Relaxed structures: La2NiZnC

In La2NiZnC, every Zn atom was replaced by Cu, Ga or In. Each began in the structure of La2NiZnC, and the atoms and the lattice relaxed within its symmetry.

La2NiZnC (P4/mmm), relaxed in PBEsol:
{"group": "P4/mmm", "cell": {"a": 5.302, "c": 3.623}, "sites": [["C", "1b", 0, 0, 0.5], ["La", "2e", 0, 0.5, 0.5], ["Ni", "1a", 0, 0, 0], ["Zn", "1c", 0.5, 0.5, 0]]}

La2NiZnC (P4/mmm), relaxed in r2SCAN+rVV10:
{"group": "P4/mmm", "cell": {"a": 5.371, "c": 3.62}, "sites": [["C", "1b", 0, 0, 0.5], ["La", "2e", 0, 0.5, 0.5], ["Ni", "1a", 0, 0, 0], ["Zn", "1c", 0.5, 0.5, 0]]}

La2NiZnC (P4/mmm), relaxed in HSE06:
{"group": "P4/mmm", "cell": {"a": 5.395, "c": 3.637}, "sites": [["C", "1b", 0, 0, 0.5], ["La", "2e", 0, 0.5, 0.5], ["Ni", "1a", 0, 0, 0], ["Zn", "1c", 0.5, 0.5, 0]]}

La2NiZnC (P4/mmm), relaxed in HISS:
{"group": "P4/mmm", "cell": {"a": 5.414, "c": 3.613}, "sites": [["C", "1b", 0, 0, 0.5], ["La", "2e", 0, 0.5, 0.5], ["Ni", "1a", 0, 0, 0], ["Zn", "1c", 0.5, 0.5, 0]]}

La2NiCuC (P4/mmm), relaxed in PBEsol:
{"group": "P4/mmm", "cell": {"a": 5.248, "c": 3.604}, "sites": [["C", "1b", 0, 0, 0.5], ["Cu", "1c", 0.5, 0.5, 0], ["La", "2e", 0, 0.5, 0.5], ["Ni", "1a", 0, 0, 0]]}

La2NiCuC (P4/mmm), relaxed in r2SCAN+rVV10:
{"group": "P4/mmm", "cell": {"a": 5.308, "c": 3.606}, "sites": [["C", "1b", 0, 0, 0.5], ["Cu", "1c", 0.5, 0.5, 0], ["La", "2e", 0, 0.5, 0.5], ["Ni", "1a", 0, 0, 0]]}

La2NiCuC (P4/mmm), relaxed in HSE06:
{"group": "P4/mmm", "cell": {"a": 5.332, "c": 3.626}, "sites": [["C", "1b", 0, 0, 0.5], ["Cu", "1c", 0.5, 0.5, 0], ["La", "2e", 0, 0.5, 0.5], ["Ni", "1a", 0, 0, 0]]}

La2NiCuC (P4/mmm), relaxed in HISS:
{"group": "P4/mmm", "cell": {"a": 5.346, "c": 3.611}, "sites": [["C", "1b", 0, 0, 0.5], ["Cu", "1c", 0.5, 0.5, 0], ["La", "2e", 0, 0.5, 0.5], ["Ni", "1a", 0, 0, 0]]}

La2NiGaC (P4/mmm), unstable to distortion according to a learned potential, relaxed in PBEsol:
{"group": "P4/mmm", "cell": {"a": 5.334, "c": 3.612}, "sites": [["C", "1b", 0, 0, 0.5], ["Ga", "1c", 0.5, 0.5, 0], ["La", "2e", 0, 0.5, 0.5], ["Ni", "1a", 0, 0, 0]]}

La2NiGaC (P4/mmm), unstable to distortion according to a learned potential, relaxed in r2SCAN+rVV10:
{"group": "P4/mmm", "cell": {"a": 5.408, "c": 3.609}, "sites": [["C", "1b", 0, 0, 0.5], ["Ga", "1c", 0.5, 0.5, 0], ["La", "2e", 0, 0.5, 0.5], ["Ni", "1a", 0, 0, 0]]}

La2NiGaC (P4/mmm), unstable to distortion according to a learned potential, relaxed in HSE06:
{"group": "P4/mmm", "cell": {"a": 5.434, "c": 3.611}, "sites": [["C", "1b", 0, 0, 0.5], ["Ga", "1c", 0.5, 0.5, 0], ["La", "2e", 0, 0.5, 0.5], ["Ni", "1a", 0, 0, 0]]}

La2NiGaC (P4/mmm), unstable to distortion according to a learned potential, relaxed in HISS:
{"group": "P4/mmm", "cell": {"a": 5.452, "c": 3.588}, "sites": [["C", "1b", 0, 0, 0.5], ["Ga", "1c", 0.5, 0.5, 0], ["La", "2e", 0, 0.5, 0.5], ["Ni", "1a", 0, 0, 0]]}

La2NiInC (P4/mmm), relaxed in PBEsol:
{"group": "P4/mmm", "cell": {"a": 5.452, "c": 3.648}, "sites": [["C", "1b", 0, 0, 0.5], ["In", "1c", 0.5, 0.5, 0], ["La", "2e", 0, 0.5, 0.5], ["Ni", "1a", 0, 0, 0]]}

La2NiInC (P4/mmm), relaxed in r2SCAN+rVV10:
{"group": "P4/mmm", "cell": {"a": 5.533, "c": 3.645}, "sites": [["C", "1b", 0, 0, 0.5], ["In", "1c", 0.5, 0.5, 0], ["La", "2e", 0, 0.5, 0.5], ["Ni", "1a", 0, 0, 0]]}

La2NiInC (P4/mmm), relaxed in HSE06:
{"group": "P4/mmm", "cell": {"a": 5.566, "c": 3.64}, "sites": [["C", "1b", 0, 0, 0.5], ["In", "1c", 0.5, 0.5, 0], ["La", "2e", 0, 0.5, 0.5], ["Ni", "1a", 0, 0, 0]]}

La2NiInC (P4/mmm), relaxed in HISS:
{"group": "P4/mmm", "cell": {"a": 5.585, "c": 3.616}, "sites": [["C", "1b", 0, 0, 0.5], ["In", "1c", 0.5, 0.5, 0], ["La", "2e", 0, 0.5, 0.5], ["Ni", "1a", 0, 0, 0]]}

La2NiCuC (P4/mmm), held on the lattice of La2NiZnC, spin-polarized, relaxed in r2SCAN:
{"group": "P4/mmm", "cell": {"a": 5.395, "c": 3.63}, "sites": [["C", "1b", 0, 0, 0.5], ["Cu", "1c", 0.5, 0.5, 0], ["La", "2e", 0, 0.5, 0.5], ["Ni", "1a", 0, 0, 0]]}

La2NiCuC (P4/mmm), held on the lattice of La2NiZnC, spin-polarized, relaxed in PBEsol:
{"group": "P4/mmm", "cell": {"a": 5.302, "c": 3.623}, "sites": [["C", "1b", 0, 0, 0.5], ["Cu", "1c", 0.5, 0.5, 0], ["La", "2e", 0, 0.5, 0.5], ["Ni", "1a", 0, 0, 0]]}

La2NiCuC (P4/mmm), held on the lattice of La2NiZnC, spin-polarized, relaxed in r2SCAN+rVV10:
{"group": "P4/mmm", "cell": {"a": 5.371, "c": 3.62}, "sites": [["C", "1b", 0, 0, 0.5], ["Cu", "1c", 0.5, 0.5, 0], ["La", "2e", 0, 0.5, 0.5], ["Ni", "1a", 0, 0, 0]]}

La2NiCuC (P4/mmm), held on the lattice of La2NiZnC, spin-polarized, relaxed in HSE06:
{"group": "P4/mmm", "cell": {"a": 5.395, "c": 3.637}, "sites": [["C", "1b", 0, 0, 0.5], ["Cu", "1c", 0.5, 0.5, 0], ["La", "2e", 0, 0.5, 0.5], ["Ni", "1a", 0, 0, 0]]}

La2NiCuC (P4/mmm), held on the lattice of La2NiZnC, spin-polarized, relaxed in HISS:
{"group": "P4/mmm", "cell": {"a": 5.414, "c": 3.613}, "sites": [["C", "1b", 0, 0, 0.5], ["Cu", "1c", 0.5, 0.5, 0], ["La", "2e", 0, 0.5, 0.5], ["Ni", "1a", 0, 0, 0]]}
